Relaxed structures: HfTa3Mo4

In HfTa3Mo4, every Mo atom was replaced by V, Cr or W. Each began in the structure of HfTa3Mo4, and the atoms and the lattice relaxed within its symmetry.

HfTa3Mo4 (P4/mmm), relaxed in PBEsol (VASP):
{"group": "P4/mmm", "cell": {"a": 4.543, "c": 6.443}, "sites": [["Hf", "1a", 0, 0, 0], ["Mo", "4i", 0, 0.5, 0.254], ["Ta", "1b", 0, 0, 0.5], ["Ta", "1c", 0.5, 0.5, 0], ["Ta", "1d", 0.5, 0.5, 0.5]]}

HfTa3Mo4 (P4/mmm), relaxed in SG4 (VASP):
{"group": "P4/mmm", "cell": {"a": 4.547, "c": 6.449}, "sites": [["Hf", "1a", 0, 0, 0], ["Mo", "4i", 0, 0.5, 0.2541], ["Ta", "1b", 0, 0, 0.5], ["Ta", "1c", 0.5, 0.5, 0], ["Ta", "1d", 0.5, 0.5, 0.5]]}

HfTa3V4 (P4/mmm), relaxed in PBEsol (VASP):
{"group": "P4/mmm", "cell": {"a": 4.465, "c": 6.322}, "sites": [["Hf", "1a", 0, 0, 0], ["Ta", "1b", 0, 0, 0.5], ["Ta", "1c", 0.5, 0.5, 0], ["Ta", "1d", 0.5, 0.5, 0.5], ["V", "4i", 0, 0.5, 0.2605]]}

HfTa3V4 (P4/mmm), relaxed in SG4 (VASP):
{"group": "P4/mmm", "cell": {"a": 4.475, "c": 6.332}, "sites": [["Hf", "1a", 0, 0, 0], ["Ta", "1b", 0, 0, 0.5], ["Ta", "1c", 0.5, 0.5, 0], ["Ta", "1d", 0.5, 0.5, 0.5], ["V", "4i", 0, 0.5, 0.2607]]}

HfTa3Cr4 (P4/mmm), relaxed in PBEsol (VASP):
{"group": "P4/mmm", "cell": {"a": 4.361, "c": 6.17}, "sites": [["Cr", "4i", 0, 0.5, 0.2555], ["Hf", "1a", 0, 0, 0], ["Ta", "1b", 0, 0, 0.5], ["Ta", "1c", 0.5, 0.5, 0], ["Ta", "1d", 0.5, 0.5, 0.5]]}

HfTa3Cr4 (P4/mmm), relaxed in SG4 (VASP):
{"group": "P4/mmm", "cell": {"a": 4.369, "c": 6.181}, "sites": [["Cr", "4i", 0, 0.5, 0.2556], ["Hf", "1a", 0, 0, 0], ["Ta", "1b", 0, 0, 0.5], ["Ta", "1c", 0.5, 0.5, 0], ["Ta", "1d", 0.5, 0.5, 0.5]]}

HfTa3W4 (P4/mmm), relaxed in PBEsol (VASP):
{"group": "P4/mmm", "cell": {"a": 4.563, "c": 6.465}, "sites": [["Hf", "1a", 0, 0, 0], ["Ta", "1b", 0, 0, 0.5], ["Ta", "1c", 0.5, 0.5, 0], ["Ta", "1d", 0.5, 0.5, 0.5], ["W", "4i", 0, 0.5, 0.2544]]}

HfTa3W4 (P4/mmm), relaxed in SG4 (VASP):
{"group": "P4/mmm", "cell": {"a": 4.57, "c": 6.47}, "sites": [["Hf", "1a", 0, 0, 0], ["Ta", "1b", 0, 0, 0.5], ["Ta", "1c", 0.5, 0.5, 0], ["Ta", "1d", 0.5, 0.5, 0.5], ["W", "4i", 0, 0.5, 0.2545]]}

HfTa3V4 (P4/mmm), held on the lattice of HfTa3Mo4, relaxed in r2SCAN (VASP):
{"group": "P4/mmm", "cell": {"a": 4.577, "c": 6.491}, "sites": [["Hf", "1a", 0, 0, 0], ["Ta", "1b", 0, 0, 0.5], ["Ta", "1c", 0.5, 0.5, 0], ["Ta", "1d", 0.5, 0.5, 0.5], ["V", "4i", 0, 0.5, 0.2643]]}

HfTa3V4 (P4/mmm), held on the lattice of HfTa3Mo4, relaxed in PBEsol (VASP):
{"group": "P4/mmm", "cell": {"a": 4.543, "c": 6.443}, "sites": [["Hf", "1a", 0, 0, 0], ["Ta", "1b", 0, 0, 0.5], ["Ta", "1c", 0.5, 0.5, 0], ["Ta", "1d", 0.5, 0.5, 0.5], ["V", "4i", 0, 0.5, 0.2629]]}

HfTa3V4 (P4/mmm), held on the lattice of HfTa3Mo4, relaxed in SG4 (VASP):
{"group": "P4/mmm", "cell": {"a": 4.547, "c": 6.449}, "sites": [["Hf", "1a", 0, 0, 0], ["Ta", "1b", 0, 0, 0.5], ["Ta", "1c", 0.5, 0.5, 0], ["Ta", "1d", 0.5, 0.5, 0.5], ["V", "4i", 0, 0.5, 0.2629]]}
